AgCuAl3 (R3m)

The starting structure is that of Al (Fm-3m), with 1/5 of the Al replaced by Cu and 1/5 of the Al replaced by Ag in one ordered arrangement.

We optimised the atoms and lattice with plane-wave PBE in VASP, keeping the symmetry. For comparison we relaxed it with the machine-learned potential MACE-MPA-0.

Computing times, on virtual CPUs of a shared server
Method | k-points | One run
PBE (VASP) | 14×14×14 | 3.2 min on 1 CPU
r2SCAN (VASP) | 14×14×14 | 3.9 min on 4 CPUs
MACE-MPA-0 | n/a | under 1 s on 1 CPU
One run is the wall time to compute the 5-atom cell from scratch, at fixed geometry with those k-points, plus any analysis of its bands, orbitals and charges, which differs between methods.

The plasma energy is the unscreened one, from the bands' slopes on the Fermi surface, which was sampled on a fine grid of its own, and not on the k-mesh. It is not the plasmon's energy, which is shifted by transitions between bands. Among metals that have been measured, Drude fits to optical data mostly come within 10% of such values for simple and noble metals. They are up to about 40% lower for transition metals and their compounds, and lower still for strongly correlated ones. The mean over directions is a root mean square. The product ρλ of resistivity and mean free path follows from the Fermi surface alone, which was sampled on a fine grid of its own, and not on the k-mesh. It assumes one mean free path λ for all electrons, and gives neither ρ nor λ by itself. The smaller it is, the less resistivity a thin film's or wire's surfaces add. As a guide to real films it is rough: among metals that have been measured, fits to resistivity against thickness match it for some, and are larger for most, at times tenfold. The mean over directions is a harmonic one.

{"space_group": "R3m (No. 160, hexagonal axes)", "abc_angstrom": [2.868, 2.868, 33.152], "angles": [90, 90, 120], "sites": [["Al", "3a", 0, 0, 0.0018], ["Al", "3a", 0, 0, 0.4047], ["Al", "3a", 0, 0, 0.5992], ["Cu", "3a", 0, 0, 0.7968], ["Ag", "3a", 0, 0, 0.1973]]}

Property | Method and value
Formation energy (eV/atom) | PBE gives −0.025, MACE-MPA-0 gives −0.021
Volume per atom (Å³) | PBE gives 15.75, MACE-MPA-0 gives 15.73
Drude plasma energy (mean over directions), in eV | PBE gives 7.35
Resistivity times mean free path, ρλ (mean over directions), in 10⁻¹⁶ Ω m² | PBE gives 10.67

It has no band gap in PBE.

At 0 K, MACE-MPA-0 finds no imaginary vibration in a supercell of 80 atoms.